Relaxed structures: CuCl

A uniaxial stress strained CuCl along [100]. Positive strain is tensile. The atoms and the rest of the lattice relaxed, so that the only stress is the imposed one.

CuCl (I41/amd), unstable to distortion according to a learned potential, relaxed in PBEsol (GPAW):
{"group": "I4_1/amd", "origin": 2, "cell": {"a": 6.05, "c": 8.834}, "sites": [["Cl", "8e", 0, 0.25, 0.1689], ["Cu", "8c", 0, 0, 0]]}

CuCl (I41/amd), +0.8% uniaxial strain along [100], relaxed in PBEsol (GPAW):
{"group": "Imma", "cell": {"a": 6.051, "b": 6.098, "c": 8.789}, "sites": [["Cl", "4e", 0, 0.25, 0.1683], ["Cl", "4e", 0, 0.25, 0.5803], ["Cu", "4a", 0, 0, 0], ["Cu", "4d", 0.25, 0.25, 0.75]]}

CuCl (I41/amd), +1.6% uniaxial strain along [100], relaxed in PBEsol (GPAW):
{"group": "Imma", "cell": {"a": 6.053, "b": 6.147, "c": 8.744}, "sites": [["Cl", "4e", 0, 0.25, 0.4204], ["Cl", "4e", 0, 0.25, 0.8322], ["Cu", "4a", 0, 0, 0], ["Cu", "4c", 0.25, 0.25, 0.25]]}

CuCl (I41/amd), +2.4% uniaxial strain along [100], relaxed in PBEsol (GPAW):
{"group": "Imma", "cell": {"a": 6.054, "b": 6.195, "c": 8.702}, "sites": [["Cl", "4e", 0, 0.25, 0.4211], ["Cl", "4e", 0, 0.25, 0.8329], ["Cu", "4a", 0, 0, 0], ["Cu", "4c", 0.25, 0.25, 0.25]]}

CuCl (I41/amd), +2.4% uniaxial strain along [100], other dimensions held, relaxed in PBEsol (GPAW):
{"group": "Imma", "cell": {"a": 6.05, "b": 6.195, "c": 8.834}, "sites": [["Cl", "4e", 0, 0.25, 0.4188], ["Cl", "4e", 0, 0.25, 0.8352], ["Cu", "4a", 0, 0, 0], ["Cu", "4c", 0.25, 0.25, 0.25]]}
